Relaxed structures: V3Au

In V3Au, one Au atom in 8 was replaced by Na or Ta. All runs used one cell of 32 atoms, in which the atoms and the lattice relaxed.

Na substituting for Au in V3Au (Pm-3n), 1 in 8, relaxed in r2SCAN:
{"group": "Im-3", "cell": {"a": 9.697}, "sites": [["Au", "6b", 0, 0, 0.5], ["Au", "8c", 0.25, 0.25, 0.25], ["Na", "2a", 0, 0, 0], ["V", "24g", 0, 0.1291, 0.2519], ["V", "24g", 0, 0.3758, 0.2514]]}

Na substituting for Au in V3Au (Pm-3n), 1 in 8, relaxed in PBEsol:
{"group": "Im-3", "cell": {"a": 9.635}, "sites": [["Au", "6b", 0, 0, 0.5], ["Au", "8c", 0.25, 0.25, 0.25], ["Na", "2a", 0, 0, 0], ["V", "24g", 0, 0.129, 0.2532], ["V", "24g", 0, 0.3748, 0.2507]]}

Na substituting for Au in V3Au (Pm-3n), 1 in 8, relaxed in r2SCAN+SOC:
{"group": "Im-3", "cell": {"a": 9.688}, "sites": [["Au", "6b", 0, 0, 0.5], ["Au", "8c", 0.25, 0.25, 0.25], ["Na", "2a", 0, 0, 0], ["V", "24g", 0, 0.1289, 0.2521], ["V", "24g", 0, 0.3757, 0.2513]]}

Na substituting for Au in V3Au (Pm-3n), 1 in 8, relaxed in HSE06:
{"group": "Im-3", "cell": {"a": 9.66}, "sites": [["Au", "6b", 0, 0, 0.5], ["Au", "8c", 0.25, 0.25, 0.25], ["Na", "2a", 0, 0, 0], ["V", "24g", 0, 0.1311, 0.2502], ["V", "24g", 0, 0.3777, 0.2523]]}

Ta substituting for Au in V3Au (Pm-3n), 1 in 8, relaxed in r2SCAN:
{"group": "Im-3", "cell": {"a": 9.695}, "sites": [["Au", "6b", 0, 0, 0.5], ["Au", "8c", 0.25, 0.25, 0.25], ["Ta", "2a", 0, 0, 0], ["V", "24g", 0, 0.1266, 0.2474], ["V", "24g", 0, 0.3763, 0.2518]]}

Ta substituting for Au in V3Au (Pm-3n), 1 in 8, relaxed in PBEsol:
{"group": "Im-3", "cell": {"a": 9.63}, "sites": [["Au", "6b", 0, 0, 0.5], ["Au", "8c", 0.25, 0.25, 0.25], ["Ta", "2a", 0, 0, 0], ["V", "24g", 0, 0.1258, 0.2481], ["V", "24g", 0, 0.3762, 0.2514]]}

Ta substituting for Au in V3Au (Pm-3n), 1 in 8, relaxed in r2SCAN+SOC:
{"group": "Im-3", "cell": {"a": 9.684}, "sites": [["Au", "6b", 0, 0, 0.5], ["Au", "8c", 0.25, 0.25, 0.25], ["Ta", "2a", 0, 0, 0], ["V", "24g", 0, 0.1265, 0.2477], ["V", "24g", 0, 0.3763, 0.2516]]}

Ta substituting for Au in V3Au (Pm-3n), 1 in 8, relaxed in HSE06:
{"group": "Im-3", "cell": {"a": 9.666}, "sites": [["Au", "6b", 0, 0, 0.5], ["Au", "8c", 0.25, 0.25, 0.25], ["Ta", "2a", 0, 0, 0], ["V", "24g", 0, 0.129, 0.2449], ["V", "24g", 0, 0.3766, 0.2517]]}
